Relaxed structures: NbVO5

In NbVO5, one V atom in 4 was replaced by Mo or Sn. All runs used one cell of 28 atoms, in which the atoms and the lattice relaxed.

Mo substituting for V in NbVO5 (Pnma), 1 in 4, relaxed in PBEsol (VASP):
28
Lattice="0 -5.5759 0 0.0168 0 7.0173 -12.0001 0 -0.0286" pbc="T T T"
O -11.978 -2.779 0.045
O -11.978 -0.009 0.045
O -9.538 -1.394 0.106
V -4.155 -4.182 0.17
O -4.529 -5.565 1.081
O -4.529 -2.799 1.081
Nb -11.139 -1.394 1.125
O -6.937 -1.394 1.17
Nb -5.385 -1.394 2.298
O -0.895 -1.394 2.266
O -10.498 -5.567 2.386
O -10.498 -2.797 2.386
V -10.142 -4.182 3.335
O -3.6 -1.394 3.296
O -6.012 -2.788 3.43
O -6.012 0.001 3.43
O -8.467 -4.182 3.733
Mo -1.877 -1.394 3.733
Nb -6.663 -4.182 4.551
O -1.496 -5.554 4.691
O -11.126 -4.182 4.749
O -1.496 -2.81 4.691
O -5.072 -4.182 5.731
O -7.438 -2.772 5.823
O -7.438 -0.016 5.823
Nb -0.634 -4.182 6.076
V -7.82 -1.394 6.708
O -2.432 -4.182 6.838

Sn substituting for V in NbVO5 (Pnma), 1 in 4, spin-polarized, relaxed in PBEsol (VASP):
28
Lattice="0 -5.5972 0 0.0285 0 7.0602 -12.0226 0 -0.0485" pbc="T T T"
O -2.455 -4.198 0.013
O -9.485 -1.399 0.104
V -4.195 -4.198 0.175
Nb -11.252 -1.399 1.02
O -4.655 -5.577 1.051
O -4.655 -2.819 1.051
O -6.987 -1.399 1.225
O -0.81 -1.399 2.104
O -10.455 -5.582 2.34
O -10.455 -2.814 2.34
Nb -5.366 -1.399 2.375
O -3.707 -1.399 3.222
V -10.141 -4.198 3.288
O -6.072 -5.589 3.468
O -6.072 -2.807 3.468
Sn -1.847 -1.399 3.707
O -8.473 -4.198 3.819
O -11.156 -4.198 4.645
Nb -6.703 -4.198 4.614
O -1.503 -5.521 4.872
O -1.503 -2.875 4.872
O -4.999 -4.198 5.722
O -7.378 -2.797 5.914
O -7.378 -0.002 5.914
Nb -0.763 -4.198 6.002
V -7.79 -1.399 6.798
O -11.843 -5.573 6.997
O -11.843 -2.823 6.997
